Relaxed structures: HfTi3N4Cl4

Sheets with different numbers of (001) layers were taken from layered HfTi3N4Cl4, stacked as in the bulk. Indices refer to the conventional cell of the ordered crystal (Cmm2). Each sheet stands free in vacuum, and its atoms and in-plane lattice relaxed.

A sheet of HfTi3N4Cl4 (Cmm2), 1 layer, relaxed in PBE+D3(BJ) (VASP):
12
Lattice="5.1707 0.0028 0 -0.9399 5.0845 0 0 0 18.301" pbc="T T F"
Cl 1.008 1.212 6.483
Cl 3.223 3.876 6.483
Hf 2.115 2.544 8.279
Ti 0 0 8.481
N 3.663 1.257 8.848
N 0.568 3.831 8.848
N 1.036 1.246 9.594
N 3.194 3.841 9.594
Ti 2.585 0.001 9.987
Ti -0.47 2.542 9.987
Cl 3.62 1.293 11.813
Cl 0.611 3.795 11.813

A sheet of HfTi3N4Cl4 (Cmm2), 2 layers, relaxed in PBE+D3(BJ) (VASP):
24
Lattice="5.1724 0.0014 0 -0.9416 5.086 0 0 0 26.1312" pbc="T T F"
Cl 1.008 1.212 6.482
Cl 3.223 3.876 6.482
Hf 2.115 2.544 8.277
Ti 0 0 8.48
N 3.664 1.256 8.843
N 0.567 3.831 8.843
N 1.036 1.246 9.592
N 3.195 3.841 9.592
Ti 2.586 0.001 9.981
Ti -0.471 2.543 9.981
Cl 3.611 1.3 11.798
Cl 0.62 3.788 11.798
Cl 1.006 1.21 14.328
Cl 3.224 3.877 14.328
Hf 2.115 2.544 16.116
Ti 0 0 16.318
N 3.664 1.256 16.68
N 0.567 3.831 16.68
N 1.036 1.246 17.43
N 3.194 3.841 17.43
Ti 2.586 0.001 17.819
Ti -0.471 2.543 17.819
Cl 3.621 1.292 19.644
Cl 0.61 3.795 19.644
